Monoclinic InGa4Sb5 from first principles

The starting structure is that of GaSb (F-43m), with 1/5 of the Ga replaced by In in one ordered arrangement.

The geometry is from PBEsol (GPAW, 550 eV cutoff) under symmetry constraints. Values from the machine-learned potential MACE-MPA-0 follow a separate relaxation.

Computing times, on virtual CPUs of a shared server
Method | k-points | One run
PBEsol (GPAW) | 6×6×6 | 6.4 min on 8 CPUs
MACE-MPA-0 | n/a | under 1 s on 1 CPU
One run is the wall time to compute the 10-atom cell from scratch, at fixed geometry with those k-points, plus any analysis of its bands, orbitals and charges, which differs between methods.

Monoclinic, Cm (No. 8), with a = 14.507 Å, b = 4.380 Å, c = 10.718 Å, β = 119.5°
Ga 2a (0.9978, 0, 0.9922), 2a (0.2030, 0, 0.8082), 2a (0.7971, 0, 0.1976), 2a (0.4028, 0, 0.6025)
In 2a (0.5992, 0, 0.3993)
Sb 2a (0.5968, 0, 0.1364), 2a (0.2090, 0, 0.5657), 2a (0.8021, 0, 0.9534), 2a (0.3903, 0, 0.3474), 2a (0.0020, 0, 0.7474)

In has 4 Sb at 2.78 to 2.80 Å; Ga has 4 Sb at 2.64 to 2.66 Å.

Formation energy (eV/atom): PBEsol gives −0.118, MACE-MPA-0 gives −0.149
Bulk modulus (GPa): MACE-MPA-0 gives 47

At 0 K, MACE-MPA-0 finds no imaginary vibration in a supercell of 80 atoms.